Crystal record: CuSn4 (P3121)

CuSn4 was built from IrSn4 (P3121) by replacing Ir by Cu.

How was it computed?
Structure relaxed by r2SCAN in a DFT program. Relaxed separately: the hybrid HSE06, PBEsol and the machine-learned potential PET-OMat-S.

Computing times, on virtual CPUs of a shared AMD EPYC server
Method | k-points | One run
r2SCAN | 6×6×4 | 3.1 min on 1 CPU
PBEsol | 6×6×4 | 2 min on 1 CPU
r2SCAN+rVV10 | 6×6×4 | 57 s on 2 CPUs
HSE06 | 6×6×4 | 96 s on 16 CPUs
PET-OMat-S | n/a | under 1 s on 1 CPU
One run is the wall time to compute the 15-atom cell from scratch, at fixed geometry with those k-points, plus any analysis of its bands, orbitals and charges, which differs between methods.

HSE06 tends to make a metal's bands too wide and its moments too large, so a GGA is often nearer to measurement. The density of states is a broadened average over interpolated bands, and can be 20% or more from the value at the Fermi level itself.

Where are the atoms?
The crystal is trigonal (P3121). Its primitive cell in POSCAR format:
CuSn4
1.0
6.8287 0 0
-3.4143 5.9138 0
0 0 9.0818
Sn Cu
12 3
Direct
0.083 0 0.8333
0 0.083 0.1667
0.917 0.917 0.5
0.6166 0 0.8333
0 0.6166 0.1667
0.3834 0.3834 0.5
0.2479 0.5048 0.9326
0.4952 0.7431 0.2659
0.2569 0.7521 0.5992
0.5048 0.2479 0.0674
0.7431 0.4952 0.7341
0.7521 0.2569 0.4008
0.2989 0 0.3333
0 0.2989 0.6667
0.7011 0.7011 0

What does the calculation predict?
Property | r2SCAN | HSE06 | PBEsol | PET-OMat-S
Formation energy (eV/atom) | 0.159 | 0.114 | 0.007 | 0.029
Volume per atom (Å³) | 24.45 | 24.42 | 23.58 | 25.08
Bulk modulus (GPa) | 51 | n/a | 60 | 46
Density of states within 0.4 eV of E_F (states/eV per atom) | 0.44 | 0.41 | 0.47 | n/a
Shear modulus (GPa) | 11 | n/a | n/a | 12
Debye temperature from elasticity (K) | 140 | n/a | n/a | 151

It has no band gap in r2SCAN. It has none in HSE06 either.

What is known of its stability?
At 0 K, PBEsol finds no imaginary vibration at the zone centre. In r2SCAN it is unstable against its elements.